Computed properties of NaSr2NSe (P4/mmm)

This crystal was derived from LiSr2NSe (P4/mmm) by replacing Li by Na.

How was it computed?
VASP relaxed the cell in r2SCAN, with PBE PAW potentials (N, Na_pv, Se, Sr_sv), a 520 eV cutoff, Gaussian smearing of 0.02 eV. That geometry also served for the hybrid HSE06 (VASP). A copy was also relaxed with PBEsol (VASP).

Computing times, on virtual CPUs of a shared Intel Xeon server
Method | k-points | One run
r2SCAN (VASP) | 5×5×7 | 80 s on 1 CPU
PBEsol (VASP) | 5×5×7 | 34 s on 1 CPU
LMBJ (VASP) | 5×5×7 | 4.4 min on 1 CPU
HSE06 (VASP) | 3×3×4 | 1.9 min on 4 CPUs
CAM-B3LYP (VASP) | 3×3×4 | 2.2 min on 4 CPUs
One run is the wall time to compute the 5-atom cell from scratch, at fixed geometry with those k-points, plus any analysis of its bands, orbitals and charges, which differs between methods.

A machine-learned potential finds that this structure, once disturbed, distorts and gains at least 9 meV per atom. Optical values are for the mean permittivity over polarisations, from direct transitions, broadened by 0.1 eV or more, and lack excitons, local fields and phonons. They have a k-mesh of their own (14×14×18), which can leave them a few per cent off. For HSE06 they come from the transitions of r2SCAN, all moved by the difference between the direct gaps, which can jump by a few tenths of an eV where that gap changes its k-point or its bands. The onset of absorption is not the band gap. In tests on known crystals, it was typically 23% too low in PBEsol and 8% too low in r2SCAN, but 9% too high with the hybrid HSE06. In tests on transparent crystals, the index at 589 nm was typically 11% too high in PBEsol and 6% too high in r2SCAN, and 3 or 4% off with the hybrid HSE06.

What does the calculation predict?
Property | r2SCAN | HSE06 | PBEsol
Band gap (eV) | 0.33 | 0.88 | 0.00
Formation energy (eV/atom) | −1.144 | n/a | −0.978
Volume per atom (Å³) | 24.10 | n/a | 23.60
Onset of strong absorption (10 per μm), in eV | 2.47 | 2.78 | n/a
Reflectance at 589 nm (%) | 19.6 | 17.4 | 21.6

In r2SCAN the valence edge is mainly N p; the conduction edge is mainly Sr d and Na s. CAM-B3LYP typically makes a semiconductor's gap 2.5 eV too wide. The hybrid CAM-B3LYP in the program VASP disagrees on the band gap, giving 3.68 eV. LMBJ in the program VASP disagrees on the band gap, giving 1.15 eV.

What is known of its stability?
At 0 K, PBEsol finds no imaginary vibration at the zone centre.

Where are the atoms?
{"space_group": "P4/mmm (No. 123)", "abc_angstrom": [5.123, 5.123, 4.591], "angles": [90, 90, 90], "sites": [["Na", "1a", 0, 0, 0], ["N", "1b", 0, 0, 0.5], ["Se", "1c", 0.5, 0.5, 0], ["Sr", "2e", 0, 0.5, 0.5]]}